Relaxed structures: LaYAgAl

Films of LaYAgAl with (110) faces were cut to different thicknesses. Each has the bulk's composition, and bare surfaces. The in-plane lattice was held at the bulk's, and all atoms relaxed.

LaYAgAl (F-43m), relaxed in PBEsol (Quantum ESPRESSO):
{"group": "F-43m", "cell": {"a": 7.387}, "sites": [["Ag", "4c", 0.25, 0.25, 0.25], ["Al", "4d", 0.25, 0.25, 0.75], ["La", "4a", 0, 0, 0], ["Y", "4b", 0, 0, 0.5]]}

The (110) surface of LaYAgAl (F-43m), 5.2 Å film, relaxed in r2SCAN (VASP):
8
Lattice="7.4905 0 0 0 5.2966 0 0 0 15.6113" pbc="T T F"
La 3.67 2.648 6.079
Al 1.527 0 6.571
Ag 6.024 0 6.761
Y 0.014 2.648 6.971
Y 3.76 0 8.641
Ag 2.279 2.648 8.85
Al 5.272 2.648 9.041
La 7.415 0 9.533

The (110) surface of LaYAgAl (F-43m), 5.2 Å film, relaxed in PBEsol (Quantum ESPRESSO):
8
Lattice="7.3872 0 0 0 5.2235 0 0 0 15.6113" pbc="T T F"
La 3.661 2.612 6.149
Al 1.588 0 6.639
Y 7.373 2.612 6.807
Ag 5.845 0 6.864
Ag 2.152 2.612 8.747
Y 3.68 0 8.804
Al 5.282 2.612 8.973
La 7.355 0 9.462

The (110) surface of LaYAgAl (F-43m), 7.8 Å film, relaxed in r2SCAN (VASP) (doubtful: the cell's symmetry or starting geometry may have kept it from a lower structure):
12
Lattice="7.4905 0 0 0 5.2966 0 0 0 18.2227" pbc="T T F"
Al 1.811 0 6.404
La 3.699 2.648 6.363
Y 0.007 2.648 6.692
Ag 5.617 0 6.788
La 0.04 0 9.111
Y 3.717 0 9.111
Ag 2.176 2.648 9.111
Al 5.507 2.648 9.111
Ag 5.617 0 11.434
Y 0.007 2.648 11.531
Al 1.811 0 11.818
La 3.699 2.648 11.859

The (110) surface of LaYAgAl (F-43m), 7.8 Å film, relaxed in PBEsol (Quantum ESPRESSO) (doubtful: the cell's symmetry or starting geometry may have kept it from a lower structure):
12
Lattice="7.3872 0 0 0 5.2235 0 0 0 18.2227" pbc="T T F"
La 3.655 2.612 6.395
Al 1.787 0 6.454
Y 7.381 2.612 6.714
Ag 5.53 0 6.829
La 0.054 0 9.111
Y 3.66 0 9.111
Ag 2.165 2.612 9.111
Al 5.432 2.612 9.111
Ag 5.53 0 11.394
Y 7.381 2.612 11.508
Al 1.787 0 11.768
La 3.655 2.612 11.827

The (110) surface of LaYAgAl (F-43m), 10.4 Å film, relaxed in r2SCAN (VASP):
16
Lattice="7.4905 0 0 0 5.2966 0 0 0 20.834" pbc="T T F"
La 3.722 2.648 6.273
Al 1.823 0 6.484
Y 0.042 2.648 6.521
Ag 5.667 0 6.811
Ag 1.979 2.648 8.867
Al 5.558 2.648 8.927
Y 3.695 0 9.153
La 7.475 0 9.259
La 3.73 2.648 11.575
Y 7.44 2.648 11.681
Al 1.813 0 11.907
Ag 5.724 0 11.967
Ag 1.922 2.648 14.023
Y 3.787 0 14.313
Al 5.568 2.648 14.35
La 7.467 0 14.561

The (110) surface of LaYAgAl (F-43m), 10.4 Å film, relaxed in PBEsol (Quantum ESPRESSO):
16
Lattice="7.3872 0 0 0 5.2235 0 0 0 20.834" pbc="T T F"
La 3.703 2.612 6.222
Al 1.886 0 6.633
Y 0.024 2.612 6.605
Ag 5.442 0 6.913
Ag 2.103 2.612 8.773
Al 5.402 2.612 8.902
La 7.361 0 9.239
Y 3.629 0 9.306
Y 7.322 2.612 11.528
La 3.668 2.612 11.595
Al 1.708 0 11.932
Ag 5.797 0 12.061
Ag 1.748 2.612 13.921
Y 3.717 0 14.229
Al 5.58 2.612 14.201
La 0.009 0 14.612
